Computed properties of Ti4Ru3Cu (Pmmm)

The starting structure is a calculated one from the Alexandria database (agm005979690).

Structure relaxed by r2SCAN in our DFT code. Also run on that structure: the hybrid HSE06 (our DFT code) and the hybrid HSE12s+SOC (our DFT code). Relaxed separately: PBEsol (our DFT code).

Computing times, on virtual CPUs of a shared AMD EPYC server
Method | k-points | One run
r2SCAN (our DFT code) | 13×9×5 | 83 s on 1 CPU
PBEsol (our DFT code) | 13×9×5 | 45 s on 1 CPU
r2SCAN+D3(BJ)-ATM+SOC (our DFT code) | 13×9×5 | 2.1 min on 2 CPUs
MS0 (VASP) | 13×9×5 | not given
HSE06 (our DFT code) | 11×7×4 | 62 s on 6 CPUs
HSE12s+SOC (our DFT code) | 11×7×4 | 2.9 min on 16 CPUs
One run is the wall time to compute the 8-atom cell from scratch, at fixed geometry with those k-points, plus any analysis of its bands, orbitals and charges, which differs between methods.

HSE06 tends to make a metal's bands too wide and its moments too large, so a GGA is often nearer to measurement. HSE12s+SOC tends to make a metal's bands too wide and its moments too large, so a GGA is often nearer to measurement. HSE12s is a refit of the screened hybrid HSE06, with more exact exchange of half the range. The density of states is a broadened average over interpolated bands, and can be 20% or more from the value at the Fermi level itself.

{"space_group": "Pmmm (No. 47)", "abc_angstrom": [3.069, 4.323, 8.667], "angles": [90, 90, 90], "sites": [["Ti", "1a", 0, 0, 0], ["Ti", "1c", 0, 0, 0.5], ["Ti", "2r", 0, 0.5, 0.2496], ["Cu", "1h", 0.5, 0.5, 0.5], ["Ru", "1f", 0.5, 0.5, 0], ["Ru", "2s", 0.5, 0, 0.2514]]}

Formation energy (eV/atom): r2SCAN gives −0.631, PBEsol gives −0.566
Volume per atom (Å³): r2SCAN gives 14.37, PBEsol gives 14.09
Bulk modulus (GPa): PBEsol gives 208
Density of states at E_F (states/eV per atom): r2SCAN gives 0.60, HSE06 gives 0.45, PBEsol gives 0.63, HSE12s+SOC gives 0.47
Shear modulus (GPa): PBEsol gives 74
Debye temperature from elasticity (K): PBEsol gives 415
Highest phonon at Γ (cm⁻¹): PBEsol gives 300

It has no band gap in r2SCAN. It has none in HSE06 or HSE12s+SOC either.

At 0 K, PBEsol finds an imaginary vibration in a supercell of 192 atoms, which may only come from too few k-points.